Relaxed structures: Rb2O

In Rb2O, every Rb atom was replaced by Na, K or Cs. Each began in the structure of Rb2O, and the atoms and the lattice relaxed within its symmetry.

Rb2O (R-3m), relaxed in PBEsol (our DFT code):
{"group": "R-3m", "cell": {"a": 4.171, "c": 37.719}, "sites": [["O", "6c", 0, 0, 0.4121], ["Rb", "6c", 0, 0, 0.113], ["Rb", "6c", 0, 0, 0.2883]]}

Rb2O (R-3m), relaxed in HSE06 (our DFT code):
{"group": "R-3m", "cell": {"a": 4.255, "c": 36.872}, "sites": [["O", "6c", 0, 0, 0.4117], ["Rb", "6c", 0, 0, 0.1128], ["Rb", "6c", 0, 0, 0.2888]]}

Rb2O (R-3m), relaxed in HISS+SOC (our DFT code) (doubtful: it relaxed to a cell whose proportions differ from the given one's by over 8%):
{"group": "R-3m", "cell": {"a": 4.248, "c": 35.014}, "sites": [["O", "6c", 0, 0, 0.411], ["Rb", "6c", 0, 0, 0.1132], ["Rb", "6c", 0, 0, 0.2906]]}

Na2O (R-3m), relaxed in PBEsol (our DFT code):
{"group": "R-3m", "cell": {"a": 3.756, "c": 24.396}, "sites": [["Na", "6c", 0, 0, 0.1032], ["Na", "6c", 0, 0, 0.2997], ["O", "6c", 0, 0, 0.4006]]}

Na2O (R-3m), relaxed in HSE06 (our DFT code):
{"group": "R-3m", "cell": {"a": 3.757, "c": 25.404}, "sites": [["Na", "6c", 0, 0, 0.0977], ["Na", "6c", 0, 0, 0.3013], ["O", "6c", 0, 0, 0.3978]]}

K2O (R-3m), relaxed in rev-vdW-DF2 (VASP):
{"group": "R-3m", "cell": {"a": 4.252, "c": 28.265}, "sites": [["K", "6c", 0, 0, 0.1104], ["K", "6c", 0, 0, 0.2983], ["O", "6c", 0, 0, 0.404]]}

K2O (R-3m), relaxed in LDA (Quantum ESPRESSO) (doubtful: it relaxed to a cell whose proportions differ from the given one's by over 8%):
{"group": "R-3m", "cell": {"a": 4.127, "c": 26.559}, "sites": [["K", "6c", 0, 0, 0.1124], ["K", "6c", 0, 0, 0.2983], ["O", "6c", 0, 0, 0.4053]]}

K2O (R-3m), relaxed in HSE06 (our DFT code):
{"group": "R-3m", "cell": {"a": 4.258, "c": 30.115}, "sites": [["K", "6c", 0, 0, 0.1027], ["K", "6c", 0, 0, 0.3], ["O", "6c", 0, 0, 0.3999]]}

K2O (R-3m), relaxed in HISS+SOC (our DFT code):
{"group": "R-3m", "cell": {"a": 4.244, "c": 30.89}, "sites": [["K", "6c", 0, 0, 0.0981], ["K", "6c", 0, 0, 0.3017], ["O", "6c", 0, 0, 0.3971]]}

Cs2O (R-3m), relaxed in PBEsol (our DFT code):
{"group": "R-3m", "cell": {"a": 4.108, "c": 41.745}, "sites": [["Cs", "6c", 0, 0, 0.1184], ["Cs", "6c", 0, 0, 0.2872], ["O", "6c", 0, 0, 0.4156]]}

Cs2O (R-3m), relaxed in HSE06 (our DFT code):
{"group": "R-3m", "cell": {"a": 4.213, "c": 44.145}, "sites": [["Cs", "6c", 0, 0, 0.1149], ["Cs", "6c", 0, 0, 0.2859], ["O", "6c", 0, 0, 0.4145]]}

Cs2O (R-3m), relaxed in HISS+SOC (our DFT code):
{"group": "R-3m", "cell": {"a": 4.195, "c": 43.285}, "sites": [["Cs", "6c", 0, 0, 0.1156], ["Cs", "6c", 0, 0, 0.286], ["O", "6c", 0, 0, 0.4148]]}

Cs2O (R-3m), held on the lattice of Rb2O, relaxed in PBEsol (our DFT code):
{"group": "R-3m", "cell": {"a": 4.173, "c": 37.656}, "sites": [["Cs", "6c", 0, 0, 0.1209], ["Cs", "6c", 0, 0, 0.2897], ["O", "6c", 0, 0, 0.4155]]}

Cs2O (R-3m), held on the lattice of Rb2O, relaxed in HSE06 (our DFT code):
{"group": "R-3m", "cell": {"a": 4.262, "c": 36.545}, "sites": [["Cs", "6c", 0, 0, 0.1213], ["Cs", "6c", 0, 0, 0.2899], ["O", "6c", 0, 0, 0.4156]]}

Cs2O (R-3m), held on the lattice of Rb2O, relaxed in HISS+SOC (our DFT code) (doubtful: it relaxed to a cell whose proportions differ from the given one's by over 8%):
{"group": "R-3m", "cell": {"a": 4.276, "c": 34.325}, "sites": [["Cs", "6c", 0, 0, 0.122], ["Cs", "6c", 0, 0, 0.2912], ["O", "6c", 0, 0, 0.4152]]}
